Relaxed structures: KMgF3

A uniaxial stress strained KMgF3 along [110]. Positive strain is tensile. Indices refer to the conventional cell of the ordered crystal (Pm-3m). The atoms and the rest of the lattice relaxed, so that the only stress is the imposed one.

KMgF3 (Pm-3m), -1.5% uniaxial strain along [110], relaxed in PBEsol (VASP):
{"group": "Cmmm", "cell": {"a": 5.551, "b": 5.658, "c": 3.998}, "sites": [["F", "2b", 0, 0.5, 0], ["F", "4f", 0.25, 0.25, 0.5], ["K", "2a", 0, 0, 0], ["Mg", "2c", 0, 0.5, 0.5]]}

KMgF3 (Pm-3m), +1.5% uniaxial strain along [110], relaxed in PBEsol (VASP):
{"group": "Cmmm", "cell": {"a": 5.614, "b": 5.72, "c": 3.972}, "sites": [["F", "2b", 0, 0.5, 0], ["F", "4f", 0.25, 0.25, 0.5], ["K", "2a", 0, 0, 0], ["Mg", "2c", 0, 0.5, 0.5]]}

KMgF3 (Pm-3m), +3% uniaxial strain along [110], relaxed in PBEsol (VASP):
{"group": "Cmmm", "cell": {"a": 5.594, "b": 5.804, "c": 3.96}, "sites": [["F", "2b", 0, 0.5, 0], ["F", "4f", 0.25, 0.25, 0.5], ["K", "2a", 0, 0, 0], ["Mg", "2c", 0, 0.5, 0.5]]}

KMgF3 (Pm-3m), +3% uniaxial strain along [110], other dimensions held, relaxed in PBEsol (VASP):
{"group": "Cmmm", "cell": {"a": 5.635, "b": 5.804, "c": 3.985}, "sites": [["F", "2b", 0, 0.5, 0], ["F", "4f", 0.25, 0.25, 0.5], ["K", "2a", 0, 0, 0], ["Mg", "2c", 0, 0.5, 0.5]]}
